Relaxed structures: PbO2

Films of PbO2 with (100) faces were cut to different thicknesses. Each has the bulk's composition, and bare surfaces. The in-plane lattice was held at the bulk's, and all atoms relaxed.

PbO2 (P42/mnm), relaxed in N12 (VASP):
{"group": "P4_2/mnm", "cell": {"a": 4.992, "c": 3.399}, "sites": [["O", "4f", 0.1924, 0.8076, 0.5], ["Pb", "2a", 0, 0, 0]]}

The (100) surface of PbO2 (P42/mnm), 5.0 Å film, relaxed in r2SCAN (VASP):
6
Lattice="4.9928 0 0 0 3.4138 0 0 0 17.4227" pbc="T T F"
O 4.11 1.707 6.398
Pb 4.811 0 7.449
O 1.064 1.707 8.24
O 3.56 0 9.183
Pb 2.315 1.707 9.974
O 1.614 0 11.025

The (100) surface of PbO2 (P42/mnm), 5.0 Å film, relaxed in PBEsol (VASP):
6
Lattice="4.9986 0 0 0 3.4135 0 0 0 17.4227" pbc="T T F"
O 4.115 1.707 6.392
Pb 4.81 0 7.455
O 1.072 1.707 8.222
O 3.572 0 9.201
Pb 2.31 1.707 9.968
O 1.616 0 11.031

The (100) surface of PbO2 (P42/mnm), 5.0 Å film, relaxed in N12 (VASP):
6
Lattice="4.9919 0 0 0 3.3993 0 0 0 17.4227" pbc="T T F"
O 4.152 1.7 6.368
Pb 4.806 0 7.448
O 1.026 1.7 8.274
O 3.522 0 9.149
Pb 2.31 1.7 9.975
O 1.656 0 11.054

The (100) surface of PbO2 (P42/mnm), 7.5 Å film, relaxed in r2SCAN (VASP):
9
Lattice="4.9928 0 0 0 3.4138 0 0 0 19.922" pbc="T T F"
O 4.263 1.707 6.392
Pb 4.952 0 7.454
O 1.164 1.707 8.273
O 3.57 0 9.092
Pb 2.496 1.707 9.961
O 1.422 0 10.83
O 3.828 1.707 11.649
Pb 0.041 0 12.468
O 0.729 1.707 13.53

The (100) surface of PbO2 (P42/mnm), 7.5 Å film, relaxed in PBEsol (VASP):
9
Lattice="4.9986 0 0 0 3.4135 0 0 0 19.922" pbc="T T F"
O 4.28 1.707 6.386
Pb 4.962 0 7.459
O 1.184 1.707 8.254
O 3.587 0 9.106
Pb 2.499 1.707 9.961
O 1.412 0 10.816
O 3.814 1.707 11.668
Pb 0.037 0 12.463
O 0.719 1.707 13.536

The (100) surface of PbO2 (P42/mnm), 7.5 Å film, relaxed in N12 (VASP):
9
Lattice="4.9919 0 0 0 3.3993 0 0 0 19.922" pbc="T T F"
O 4.309 1.7 6.361
Pb 4.95 0 7.451
O 1.131 1.7 8.303
O 3.534 0 9.053
Pb 2.496 1.7 9.961
O 1.458 0 10.869
O 3.861 1.7 11.619
Pb 0.041 0 12.471
O 0.683 1.7 13.561

The (100) surface of PbO2 (P42/mnm), 10.0 Å film, relaxed in r2SCAN (VASP):
12
Lattice="4.9928 0 0 0 3.4138 0 0 0 22.4213" pbc="T T F"
O 4.2 1.707 6.387
Pb 4.882 0 7.455
O 1.085 1.707 8.284
O 3.484 0 9.078
Pb 2.429 1.707 9.967
O 1.395 0 10.856
O 3.891 1.707 11.565
Pb 4.926 0 12.454
O 0.988 1.707 13.343
O 3.581 0 14.138
Pb 2.386 1.707 14.967
O 1.704 0 16.034

The (100) surface of PbO2 (P42/mnm), 10.0 Å film, relaxed in PBEsol (VASP):
12
Lattice="4.9986 0 0 0 3.4135 0 0 0 22.4213" pbc="T T F"
O 4.212 1.707 6.378
Pb 4.887 0 7.458
O 1.101 1.707 8.26
O 3.495 0 9.092
Pb 2.426 1.707 9.966
O 1.373 0 10.835
O 3.872 1.707 11.587
Pb 4.926 0 12.455
O 0.996 1.707 13.33
O 3.601 0 14.161
Pb 2.388 1.707 14.963
O 1.713 0 16.043

The (100) surface of PbO2 (P42/mnm), 10.0 Å film, relaxed in N12 (VASP):
12
Lattice="4.9919 0 0 0 3.3993 0 0 0 22.4213" pbc="T T F"
O 4.24 1.7 6.356
Pb 4.879 0 7.45
O 1.047 1.7 8.313
O 3.445 0 9.036
Pb 2.43 1.7 9.966
O 1.43 0 10.888
O 3.926 1.7 11.533
Pb 4.926 0 12.456
O 0.949 1.7 13.385
O 3.543 0 14.108
Pb 2.383 1.7 14.971
O 1.744 0 16.065

The (100) surface of PbO2 (P42/mnm), 12.5 Å film, relaxed in r2SCAN (VASP):
15
Lattice="4.9928 0 0 0 3.4138 0 0 0 24.9206" pbc="T T F"
O 4.276 1.707 6.379
Pb 4.95 0 7.452
O 1.143 1.707 8.292
O 3.541 0 9.065
Pb 2.498 1.707 9.968
O 1.475 0 10.868
O 3.98 1.707 11.548
Pb 0 0 12.46
O 1.012 1.707 13.373
O 3.518 0 14.053
Pb 2.495 1.707 14.952
O 1.452 0 15.856
O 3.85 1.707 16.629
Pb 0.043 0 17.468
O 0.717 1.707 18.541

The (100) surface of PbO2 (P42/mnm), 12.5 Å film, relaxed in PBEsol (VASP):
15
Lattice="4.9986 0 0 0 3.4135 0 0 0 24.9206" pbc="T T F"
O 4.289 1.707 6.375
Pb 4.961 0 7.457
O 1.172 1.707 8.263
O 3.565 0 9.086
Pb 2.5 1.707 9.967
O 1.449 0 10.836
O 3.958 1.707 11.578
Pb 0 0 12.46
O 1.04 1.707 13.342
O 3.55 0 14.085
Pb 2.498 1.707 14.953
O 1.433 0 15.834
O 3.827 1.707 16.658
Pb 0.038 0 17.463
O 0.71 1.707 18.546

The (100) surface of PbO2 (P42/mnm), 12.5 Å film, relaxed in N12 (VASP):
15
Lattice="4.9919 0 0 0 3.3993 0 0 0 24.9206" pbc="T T F"
O 4.322 1.7 6.354
Pb 4.956 0 7.451
O 1.125 1.7 8.311
O 3.518 0 9.034
Pb 2.502 1.7 9.967
O 1.501 0 10.888
O 4.006 1.7 11.526
Pb 0 0 12.46
O 0.986 1.7 13.395
O 3.491 0 14.033
Pb 2.49 1.7 14.954
O 1.474 0 15.886
O 3.867 1.7 16.61
Pb 0.036 0 17.47
O 0.67 1.7 18.567
